Relaxed structures: YRuIr

In YRuIr, every Ir atom was replaced by Pd, Pt or Au. Each began in the structure of YRuIr, and the atoms and the lattice relaxed within its symmetry.

YRuPt (Imma), relaxed in PBEsol (VASP):
{"group": "Imma", "cell": {"a": 5.096, "b": 5.352, "c": 7.782}, "sites": [["Pt", "4a", 0, 0, 0], ["Ru", "4c", 0.25, 0.25, 0.25], ["Y", "4e", 0, 0.25, 0.6215]]}

YRuAu (Imma), relaxed in PBEsol (VASP):
{"group": "Imma", "cell": {"a": 5.191, "b": 5.47, "c": 7.838}, "sites": [["Au", "4a", 0, 0, 0], ["Ru", "4c", 0.25, 0.25, 0.25], ["Y", "4e", 0, 0.25, 0.6177]]}

YRuAu (Imma), held on the lattice of YRuIr, relaxed in r2SCAN (VASP):
{"group": "Imma", "cell": {"a": 5.162, "b": 5.411, "c": 7.641}, "sites": [["Au", "4a", 0, 0, 0], ["Ru", "4c", 0.25, 0.25, 0.25], ["Y", "4e", 0, 0.25, 0.6179]]}

YRuAu (Imma), held on the lattice of YRuIr, relaxed in PBEsol (VASP):
{"group": "Imma", "cell": {"a": 5.142, "b": 5.358, "c": 7.567}, "sites": [["Au", "4a", 0, 0, 0], ["Ru", "4c", 0.25, 0.25, 0.25], ["Y", "4e", 0, 0.25, 0.6188]]}
